Relaxed structures: MgCoNi2C

In MgCoNi2C, a fraction x of the Co atoms was replaced by Rh. Every composition used one cell of 10 atoms with 2 of these sites, and the atoms and the lattice relaxed.

MgRhNi2C (P4/mmm), relaxed in PBEsol:
{"group": "P4/mmm", "cell": {"a": 3.799, "c": 3.976}, "sites": [["C", "1d", 0.5, 0.5, 0.5], ["Mg", "1a", 0, 0, 0], ["Ni", "2e", 0, 0.5, 0.5], ["Rh", "1c", 0.5, 0.5, 0]]}
